Relaxed structures: TaMo2N3

The amount of Nb in TaMo2N3 was varied, by putting it in place of one Ta atom in cells of 48 and 24 atoms. In each cell the atoms and the lattice relaxed.

TaMo2N3 (Pmm2), relaxed in SCAN (VASP):
{"group": "Pmm2", "cell": {"a": 2.882, "b": 8.568, "c": 4.996}, "sites": [["Mo", "1a", 0, 0, 0.9848], ["Mo", "1c", 0.5, 0, 0.5114], ["Mo", "2g", 0, 0.3342, 0.9975], ["N", "1b", 0, 0.5, 0.3385], ["N", "1d", 0.5, 0.5, 0.8299], ["N", "2g", 0, 0.1684, 0.3339], ["N", "2h", 0.5, 0.1691, 0.8351], ["Ta", "2h", 0.5, 0.3313, 0.5011]]}

Nb substituting for Ta in TaMo2N3 (Pmm2), 12.5% Nb, relaxed in PBE (VASP):
48
Lattice="-5.8053 -0.0004 -5.0291 5.8053 -0.0004 -5.0291 0 -8.5988 -0.0007" pbc="T T T"
N 0.001 -7.154 -8.378
N -0.007 -4.307 -8.364
N -0.008 -1.431 -8.389
Ta -1.452 -5.752 -7.54
Ta 1.451 -5.745 -7.54
Ta -1.446 -2.849 -7.543
Nb 1.451 -2.845 -7.541
Mo -1.451 -0.001 -7.495
Mo 1.451 -0.004 -7.496
N -4.354 -7.157 -5.859
N -1.451 -7.156 -5.859
N 1.451 -7.154 -5.862
N 4.354 -7.156 -5.859
N -4.354 -4.3 -5.881
N -1.448 -4.299 -5.885
N 1.451 -4.306 -5.875
N 4.351 -4.299 -5.885
N -4.354 -1.448 -5.856
N -1.448 -1.447 -5.862
N 1.451 -1.434 -5.851
N 4.35 -1.447 -5.862
Mo -2.901 -0.001 -5.087
Mo 0.002 0 -5.088
Mo 2.901 0 -5.088
Mo -2.902 -5.729 -5.042
Mo 0.002 -5.729 -5.042
Mo 2.901 -5.729 -5.042
Mo -2.9 -2.872 -5.042
Mo 0.004 -2.871 -5.045
Mo 2.899 -2.871 -5.045
N 0.001 -7.158 -3.35
N 2.902 -7.158 -3.35
N -2.895 -1.431 -3.36
N -2.904 -7.154 -3.349
N -2.896 -4.307 -3.335
N 0 -4.299 -3.326
N 2.902 -4.299 -3.326
N 0 -1.447 -3.349
N 2.903 -1.447 -3.349
Ta -1.451 -5.751 -2.511
Ta 1.451 -5.751 -2.51
Ta -1.456 -2.849 -2.514
Ta 1.451 -2.849 -2.509
Mo -1.451 0 -2.466
Mo 1.451 -0.002 -2.463
Mo -0.001 0 -0.058
Mo -0.001 -5.728 -0.012
Mo -0.002 -2.871 -0.013

Nb substituting for Ta in TaMo2N3 (Pmm2), 25% Nb, relaxed in PBE (VASP):
24
Lattice="-5.8064 0 0 2.9032 0.0016 5.0303 0 8.5923 0.0027" pbc="T T T"
N -2.905 1.442 1.684
N 0.002 1.442 1.684
N -2.896 4.29 1.698
N -0.007 4.29 1.698
N -2.896 7.162 1.675
N -0.007 7.162 1.675
Ta -1.452 2.846 2.521
Ta 1.452 2.853 2.519
Ta -1.452 5.747 2.516
Nb 1.452 5.75 2.521
Mo -1.452 0.001 2.557
Mo 1.452 8.588 2.563
N -1.452 1.437 4.203
N 1.452 1.443 4.198
N -1.452 4.299 4.178
N 1.452 4.291 4.185
N -1.452 7.149 4.202
N 1.452 7.158 4.209
Mo -2.909 0.001 4.978
Mo 0.006 0.001 4.978
Mo -2.907 2.867 5.02
Mo 0.004 2.867 5.02
Mo -2.906 5.726 5.016
Mo 0.003 5.726 5.016

Nb substituting for Ta in TaMo2N3 (Pmm2), 25% Nb, relaxed in SCAN (VASP):
24
Lattice="-5.7723 0 0 2.8862 0.0036 5.0017 0 8.5626 0.0061" pbc="T T T"
N -2.889 1.444 1.681
N 0.002 1.444 1.681
N -2.871 4.266 1.686
N -0.015 4.266 1.686
N -2.868 7.147 1.662
N -0.018 7.147 1.662
Mo -1.443 0.002 2.549
Ta -1.443 2.836 2.509
Ta 1.443 2.843 2.508
Ta -1.443 5.727 2.501
Nb 1.443 5.732 2.507
Mo 1.443 8.563 2.558
N -1.443 4.284 4.15
N -1.443 1.437 4.183
N 1.443 1.444 4.177
N 1.443 4.265 4.169
N -1.443 7.117 4.179
N 1.443 7.142 4.197
Mo -2.891 0.004 4.945
Mo 0.005 0.004 4.945
Mo -2.891 2.859 4.993
Mo 0.004 2.859 4.993
Mo -2.889 5.707 4.986
Mo 0.003 5.707 4.986
